Relaxed structures: LaNiSb2

In LaNiSb2, every Sb atom was replaced by As or Bi. Each began in the structure of LaNiSb2, and the atoms and the lattice relaxed within its symmetry.

LaNiSb2 (P4/nmm), relaxed in r2SCAN (our DFT code):
{"group": "P4/nmm", "origin": 2, "cell": {"a": 4.419, "c": 10.101}, "sites": [["La", "2c", 0.25, 0.25, 0.7586], ["Ni", "2a", 0.25, 0.75, 0], ["Sb", "2b", 0.25, 0.75, 0.5], ["Sb", "2c", 0.25, 0.25, 0.1237]]}

LaNiSb2 (P4/nmm), relaxed in PBEsol (our DFT code):
{"group": "P4/nmm", "origin": 2, "cell": {"a": 4.379, "c": 9.852}, "sites": [["La", "2c", 0.25, 0.25, 0.7608], ["Ni", "2a", 0.25, 0.75, 0], ["Sb", "2b", 0.25, 0.75, 0.5], ["Sb", "2c", 0.25, 0.25, 0.1291]]}

LaNiSb2 (P4/nmm), relaxed in rMS-RPBEl (VASP):
{"group": "P4/nmm", "origin": 2, "cell": {"a": 4.405, "c": 10.003}, "sites": [["La", "2c", 0.25, 0.25, 0.7605], ["Ni", "2a", 0.25, 0.75, 0], ["Sb", "2b", 0.25, 0.75, 0.5], ["Sb", "2c", 0.25, 0.25, 0.1261]]}

LaNiAs2 (P4/nmm), relaxed in PBEsol (our DFT code):
{"group": "P4/nmm", "origin": 2, "cell": {"a": 3.96, "c": 10.068}, "sites": [["As", "2b", 0.25, 0.75, 0.5], ["As", "2c", 0.25, 0.25, 0.1261], ["La", "2c", 0.25, 0.25, 0.7424], ["Ni", "2a", 0.25, 0.75, 0]]}

LaNiAs2 (P4/nmm), relaxed in rMS-RPBEl (VASP):
{"group": "P4/nmm", "origin": 2, "cell": {"a": 4.003, "c": 10.127}, "sites": [["As", "2b", 0.25, 0.75, 0.5], ["As", "2c", 0.25, 0.25, 0.1238], ["La", "2c", 0.25, 0.25, 0.7432], ["Ni", "2a", 0.25, 0.75, 0]]}

LaNiBi2 (P4/nmm), unstable to distortion according to a learned potential, relaxed in PBEsol (our DFT code):
{"group": "P4/nmm", "origin": 2, "cell": {"a": 4.544, "c": 9.775}, "sites": [["Bi", "2b", 0.25, 0.75, 0.5], ["Bi", "2c", 0.25, 0.25, 0.1378], ["La", "2c", 0.25, 0.25, 0.7706], ["Ni", "2a", 0.25, 0.75, 0]]}

LaNiBi2 (P4/nmm), unstable to distortion according to a learned potential, relaxed in rMS-RPBEl (VASP):
{"group": "P4/nmm", "origin": 2, "cell": {"a": 4.581, "c": 9.918}, "sites": [["Bi", "2b", 0.25, 0.75, 0.5], ["Bi", "2c", 0.25, 0.25, 0.1348], ["La", "2c", 0.25, 0.25, 0.7706], ["Ni", "2a", 0.25, 0.75, 0]]}

LaNiBi2 (P4/nmm), held on the lattice of LaNiSb2, relaxed in r2SCAN (our DFT code):
{"group": "P4/nmm", "origin": 2, "cell": {"a": 4.419, "c": 10.101}, "sites": [["Bi", "2b", 0.25, 0.75, 0.5], ["Bi", "2c", 0.25, 0.25, 0.1346], ["La", "2c", 0.25, 0.25, 0.7646], ["Ni", "2a", 0.25, 0.75, 0]]}

LaNiBi2 (P4/nmm), held on the lattice of LaNiSb2, relaxed in PBEsol (our DFT code):
{"group": "P4/nmm", "origin": 2, "cell": {"a": 4.378, "c": 9.854}, "sites": [["Bi", "2b", 0.25, 0.75, 0.5], ["Bi", "2c", 0.25, 0.25, 0.1407], ["La", "2c", 0.25, 0.25, 0.7667], ["Ni", "2a", 0.25, 0.75, 0]]}

LaNiBi2 (P4/nmm), held on the lattice of LaNiSb2, relaxed in rMS-RPBEl (VASP):
{"group": "P4/nmm", "origin": 2, "cell": {"a": 4.405, "c": 10.003}, "sites": [["Bi", "2b", 0.25, 0.75, 0.5], ["Bi", "2c", 0.25, 0.25, 0.1381], ["La", "2c", 0.25, 0.25, 0.7665], ["Ni", "2a", 0.25, 0.75, 0]]}
